Trigonal Nb3CS2 from first principles

This crystal was modelled from Nb3CN2 (P-3m1; itself made from NbN by substitution) by replacing N by S.

We optimised the atoms and lattice with plane-wave PBEsol in Quantum ESPRESSO, keeping the symmetry. For comparison we relaxed it with the machine-learned potential MACE-MPA-0.

Computing times, on virtual CPUs of a shared server
Method | k-points | Work | Runs | Total CPU time
PBEsol (Quantum ESPRESSO) | 12×12×2 or 13×13×2 | 5 cells of 12 atoms, relaxed | 34 | 3.8 h
MACE-MPA-0 | n/a | 5 cells of 12 atoms, relaxed, some with phonons and elastic constants | 184 | 2 min
This crystal was computed as one of a series. A total includes any relaxation, mostly from another method's geometry, and further runs for band edges, spin states, other properties or references, whose cells and meshes can differ.

An atom moved by 0.8 Å as the cell relaxed, so its bonds may not be those that it was built with. The cell's proportions changed by 29% as it relaxed. A machine-learned potential finds that this structure, once disturbed, distorts and gains at least 87 meV per atom. The density of states is a broadened average over interpolated bands, and can be 20% or more from the value at the Fermi level itself. The formation energy's elemental references include diamond-cubic C and the S8 molecule.

data_Nb3CS2
_symmetry_space_group_name_H-M 'P-3m1'
_symmetry_Int_Tables_number 164
_cell_length_a 3.135
_cell_length_b 3.135
_cell_length_c 19.728
_cell_angle_alpha 90
_cell_angle_beta 90
_cell_angle_gamma 120
loop_
_atom_site_label
_atom_site_fract_x
_atom_site_fract_y
_atom_site_fract_z
C1 0.3333 0.6667 0.4336
S1 0.6667 0.3333 0.0908
S2 0 0 0.2725
Nb1 0 0 0
Nb2 0.3333 0.6667 0.1846
Nb3 0.6667 0.3333 0.3741
Nb4 0 0 0.5

At 0 K, MACE-MPA-0 finds it unstable, with imaginary vibration in a supercell of 48 atoms (down to 120i cm⁻¹).

Property | PBEsol | MACE-MPA-0
Formation energy (eV/atom) | −0.763 | −0.668
Volume per atom (Å³) | 13.99 | 14.38
Bulk modulus (GPa) | n/a | 167
Density of states within 0.4 eV of E_F (states/eV per atom) | 0.71 | n/a

It has no band gap in PBEsol, and the states at the Fermi level are mainly Nb d.